Relaxed structures: Ga5AlAs4Sb2

One point defect at a time was put into Ga5AlAs4Sb2: Al-on-As antisite (site 1 of 4); As vacancy (site 2 of 4); Sb vacancy (next to 2 Al and 2 Ga). The perfect cell has 24 atoms. Its lattice was held, and the atoms relaxed.

Ga5AlAs4Sb2 (Pmm2), relaxed in r2SCAN+D4:
{"group": "Pmm2", "cell": {"a": 4.109, "b": 4.11, "c": 17.384}, "sites": [["Al", "1a", 0, 0, 0.658], ["As", "1b", 0, 0.5, 0.0794], ["As", "1b", 0, 0.5, 0.4203], ["As", "1c", 0.5, 0, 0.579], ["As", "1c", 0.5, 0, 0.9213], ["Ga", "1a", 0, 0, 0.0003], ["Ga", "1a", 0, 0, 0.341], ["Ga", "1d", 0.5, 0.5, 0.1586], ["Ga", "1d", 0.5, 0.5, 0.4994], ["Ga", "1d", 0.5, 0.5, 0.8421], ["Sb", "1b", 0, 0.5, 0.7508], ["Sb", "1c", 0.5, 0, 0.2498]]}

A neutral Al-on-As antisite (site 1 of 4) in Ga5AlAs4Sb2 (Pmm2), 24-atom cell, relaxed in r2SCAN:
24
Lattice="-4.1251 4.1266 0 -4.1251 -4.1266 0 4.1251 0 17.4575" pbc="T T T"
As -4.125 -2.063 1.328
As -4.125 2.063 1.378
Ga -2.083 -2.063 2.719
Ga -2.042 2.063 2.719
Sb -6.188 0 4.343
Sb -2.063 0 4.343
Ga -4.125 0.044 5.947
Ga 0 -0.044 5.947
Al -4.125 -2.063 7.305
As -4.125 2.063 7.353
Ga -2.063 -2.063 8.753
Ga -2.062 2.063 8.753
As -2.063 0 10.156
As 2.063 0 10.156
Al -4.125 -0.018 11.52
Al 0 0.018 11.52
Sb 0 -2.063 13.11
Sb 0 2.063 13.15
Ga -2.051 -2.063 14.709
Ga -2.074 2.063 14.709
As -2.063 0 16.077
As 2.063 0 16.077
Ga 0 0.011 17.437
Ga 0 4.116 17.437

A neutral Al-on-As antisite (site 1 of 4) in Ga5AlAs4Sb2 (Pmm2), 24-atom cell, relaxed in PBEsol:
24
Lattice="-4.1158 4.1162 0 -4.1158 -4.1162 0 4.1158 0 17.4231" pbc="T T T"
As -4.116 -2.058 1.324
As -4.116 2.058 1.381
Ga -2.081 -2.058 2.715
Ga -2.034 2.058 2.715
Sb -6.174 0 4.337
Sb -2.058 0 4.337
Ga -4.116 0.046 5.937
Ga 0 -0.046 5.937
Al -4.116 -2.058 7.287
As -4.116 2.058 7.34
Ga -2.059 -2.058 8.734
Ga -2.057 2.058 8.734
As -2.058 0 10.128
As 2.058 0 10.128
Al -4.116 -0.022 11.496
Al 0 0.022 11.496
Sb 0 -2.058 13.08
Sb 0 2.058 13.13
Ga -2.043 -2.058 14.682
Ga -2.073 2.058 14.682
As -2.058 0 16.046
As 2.058 0 16.046
Ga 0 0.014 17.404
Ga 0 4.103 17.404

A neutral Al-on-As antisite (site 1 of 4) in Ga5AlAs4Sb2 (Pmm2), 24-atom cell, relaxed in r2SCAN+D4:
24
Lattice="-4.1087 4.1098 0 -4.1087 -4.1098 0 4.1087 0 17.3843" pbc="T T T"
As -4.109 -2.055 1.322
As -4.109 2.055 1.374
Ga -2.076 -2.055 2.707
Ga -2.033 2.055 2.707
Sb -6.163 0 4.326
Sb -2.054 0 4.326
Ga -4.109 0.045 5.923
Ga 0 -0.045 5.923
Al -4.109 -2.055 7.272
As -4.109 2.055 7.323
Ga -2.056 -2.055 8.714
Ga -2.052 2.055 8.714
As -2.054 0 10.11
As 2.054 0 10.11
Al -4.109 -0.018 11.47
Al 0 0.018 11.47
Sb 0 -2.055 13.055
Sb 0 2.055 13.096
Ga -2.042 -2.055 14.649
Ga -2.066 2.055 14.649
As -2.054 0 16.012
As 2.054 0 16.012
Ga 0 0.011 17.365
Ga 0 4.098 17.365

A neutral As vacancy (site 2 of 4) in Ga5AlAs4Sb2 (Pmm2), 24-atom cell, spin-polarized, relaxed in r2SCAN:
23
Lattice="-4.1251 4.1266 0 -4.1251 -4.1266 0 4.1251 0 17.4575" pbc="T T T"
As -4.13 -2.008 1.399
As -4.151 2.119 1.399
Ga -2.078 -2.075 2.838
Ga -2.078 2.054 2.799
Sb -2.078 -0.019 4.448
Sb -6.203 -0.061 4.456
Ga -4.138 -0.146 6.088
Ga -0.017 -0.146 6.088
As -3.978 -2.228 7.544
As -4.302 1.899 7.544
Ga -2.078 1.432 8.337
Ga -2.078 -2.667 9.571
As -2.078 -0.157 10.141
Al -4.223 0.339 11.279
Al 0.068 0.339 11.279
Sb 0.055 -1.756 12.951
Sb -0.086 2.371 12.951
Ga -2.078 -1.861 14.533
Ga -2.078 2.189 14.655
As -2.078 0.115 16.036
As 2.048 0.16 15.995
Ga -0.029 -4.044 17.435
Ga -0.001 0.083 17.435

A neutral As vacancy (site 2 of 4) in Ga5AlAs4Sb2 (Pmm2), 24-atom cell, spin-polarized, relaxed in PBEsol:
23
Lattice="-4.1158 4.1162 0 -4.1158 -4.1162 0 4.1158 0 17.4231" pbc="T T T"
As -4.117 -2.002 1.4
As -4.145 2.114 1.4
Ga -2.073 -2.066 2.847
Ga -2.073 2.058 2.795
Sb -6.189 -0.058 4.465
Sb -2.073 -0.006 4.452
Ga -4.124 -0.134 6.098
Ga -0.022 -0.134 6.098
As -3.951 -2.21 7.554
As -4.31 1.906 7.554
Ga -2.073 1.422 8.328
Ga -2.073 -2.664 9.538
As -2.073 -0.175 10.132
Al -4.249 0.336 11.227
Al 0.103 0.336 11.227
Sb 0.06 -1.752 12.907
Sb -0.09 2.365 12.907
Ga -2.073 -1.86 14.484
Ga -2.073 2.164 14.617
As 2.043 0.154 15.945
As -2.073 0.102 16.003
Ga -0.035 -4.035 17.397
Ga 0.005 0.081 17.397

A neutral As vacancy (site 2 of 4) in Ga5AlAs4Sb2 (Pmm2), 24-atom cell, spin-polarized, relaxed in r2SCAN+D4:
23
Lattice="-4.1087 4.1098 0 -4.1087 -4.1098 0 4.1087 0 17.3843" pbc="T T T"
As -4.112 -1.999 1.394
As -4.135 2.11 1.394
Ga -2.069 -2.066 2.829
Ga -2.069 2.048 2.786
Sb -6.178 -0.059 4.443
Sb -2.069 -0.015 4.432
Ga -4.119 -0.139 6.069
Ga -0.02 -0.139 6.069
As -3.958 -2.211 7.521
As -4.289 1.899 7.521
Ga -2.069 1.436 8.312
Ga -2.069 -2.659 9.522
As -2.069 -0.16 10.101
Al -4.221 0.33 11.22
Al 0.082 0.33 11.22
Sb 0.056 -1.754 12.89
Sb -0.086 2.355 12.89
Ga -2.069 -1.856 14.468
Ga -2.069 2.173 14.591
As 2.039 0.157 15.924
As -2.069 0.111 15.97
Ga -0.031 -4.029 17.361
Ga 0.001 0.081 17.361

A neutral Sb vacancy (next to 2 Al and 2 Ga) in Ga5AlAs4Sb2 (Pmm2), 24-atom cell, relaxed in r2SCAN:
23
Lattice="-4.1251 4.1266 0 -4.1251 -4.1266 0 4.1251 0 17.4575" pbc="T T T"
As -4.151 -2.1 1.348
As -4.165 2.017 1.339
Ga -2.09 2.037 2.745
Ga -2.075 -2.081 2.756
Sb -6.158 -0.018 4.362
Sb -2.024 -0.011 4.37
Ga -4.081 -0.005 5.975
Ga 0.05 0.038 5.989
As -4.044 -2.032 7.42
As -4.049 2.079 7.356
Ga -1.924 -2.015 8.803
Ga -2.021 2.097 8.785
As 2.152 0.035 10.205
As -1.873 0.063 10.228
Al -3.983 -0.102 11.486
Al 0.181 0.411 11.717
Sb -0.054 -2.017 13.034
Ga -2.539 -2.203 14.228
Ga -2.464 1.993 14.963
As -2.148 -0.187 15.937
As 2.008 0.024 15.978
Ga -0.069 -0.057 17.382
Ga -0.047 4.085 17.405

A neutral Sb vacancy (next to 2 Al and 2 Ga) in Ga5AlAs4Sb2 (Pmm2), 24-atom cell, relaxed in PBEsol:
23
Lattice="-4.1158 4.1162 0 -4.1158 -4.1162 0 4.1158 0 17.4231" pbc="T T T"
As -4.147 -2.1 1.333
As -4.17 2.003 1.314
Ga -2.075 -2.078 2.746
Ga -2.099 2.026 2.725
Sb -6.142 -0.023 4.351
Sb -2.012 -0.011 4.362
Ga -4.067 -0.009 5.968
Ga 0.057 0.05 5.99
As -4.033 2.075 7.345
As -4.024 -2.019 7.433
Ga -1.898 -2.003 8.816
Ga -2.018 2.095 8.789
As 2.157 0.038 10.215
As -1.829 0.074 10.241
Al -3.949 -0.117 11.487
Al 0.213 0.468 11.755
Sb -0.07 -1.997 12.991
Ga -2.564 -2.218 14.139
Ga -2.493 1.977 14.938
As -2.16 -0.225 15.864
As 1.994 0.035 15.917
Ga -0.082 -0.069 17.318
Ga -0.053 4.073 17.349

A neutral Sb vacancy (next to 2 Al and 2 Ga) in Ga5AlAs4Sb2 (Pmm2), 24-atom cell, relaxed in r2SCAN+D4:
23
Lattice="-4.1087 4.1098 0 -4.1087 -4.1098 0 4.1087 0 17.3843" pbc="T T T"
As -4.131 -2.089 1.34
As -4.145 2.012 1.327
Ga -2.063 -2.071 2.744
Ga -2.083 2.031 2.732
Sb -6.137 -0.016 4.346
Sb -2.019 -0.01 4.354
Ga -4.07 -0.01 5.957
Ga 0.045 0.047 5.972
As -4.042 2.072 7.32
As -4.038 -2.022 7.41
Ga -1.912 -2.007 8.777
Ga -2.038 2.089 8.764
As 2.133 0.038 10.174
As -1.889 0.06 10.195
Al -3.984 -0.222 11.473
Al 0.161 0.473 11.653
Sb -0.033 -2.014 12.934
Ga -2.472 -2.18 14.179
Ga -2.449 1.991 14.868
As -2.129 -0.176 15.862
As 2.008 0.025 15.904
Ga -0.061 -0.054 17.304
Ga -0.038 4.074 17.326
